Monoclinic Zr6C5O from first principles

The starting structure is a calculated one from the Alexandria database (agm006120179).

Method
Our DFT code relaxed the cell in r2SCAN, with our DFT code's soft PAW datasets, plane waves to 500 eV, Gaussian smearing of 0.1 eV. A copy was also relaxed with PBEsol (our DFT code) and the machine-learned potential MACE-MPA-0.

Computing times, on virtual CPUs of a shared AMD EPYC server
Method | k-points | One run
r2SCAN (our DFT code) | 7×7×7 | 1.9 min on 1 CPU
r2SCAN (VASP) | 7×7×7 | not given
PBEsol (our DFT code) | 7×7×7 | 65 s on 1 CPU
TM (VASP) | 7×7×7 | not given
r2SCAN (our DFT code, second run) | 7×7×7 | 77 s on 1 CPU
HSE06 (our DFT code) | 7×7×7 | 3 min on 8 CPUs
MACE-MPA-0 | n/a | under 1 s on 1 CPU
One run is the wall time to compute the 12-atom cell from scratch, at fixed geometry with those k-points, plus any analysis of its bands, orbitals and charges, which differs between methods.

The formation energy's elemental references include diamond-cubic C. The density of states is a broadened average over interpolated bands, and can be 20% or more from the value at the Fermi level itself.

Structure
Monoclinic, C2/m (No. 12), with a = 5.750 Å, b = 9.957 Å, c = 5.749 Å, β = 109.6°
C 2a (0, 0, 0), 4g (0, 0.333, 0), 4h (0, 0.167, 1/2)
O 2d (0, 1/2, 1/2)
Zr 4i (0.755, 0, 0.243), 8j (0.246, 0.170, 0.247)

Properties
Property | r2SCAN | PBEsol | MACE-MPA-0
Formation energy (eV/atom) | −1.431 | −1.302 | −1.223
Volume per atom (Å³) | 12.92 | 12.59 | 13.08
Bulk modulus (GPa) | n/a | 233 | 251
Density of states within 0.4 eV of E_F (states/eV per atom) | 0.21 | 0.22 | n/a
Shear modulus (GPa) | n/a | 173 | 163
Debye temperature from elasticity (K) | n/a | 711 | 696
Highest phonon at Γ (cm⁻¹) | n/a | 652 | 644

It has no band gap in r2SCAN, and the states at the Fermi level are mainly Zr d. It has none in HSE06 either.

Stability
At 0 K, PBEsol finds no imaginary vibration at the zone centre.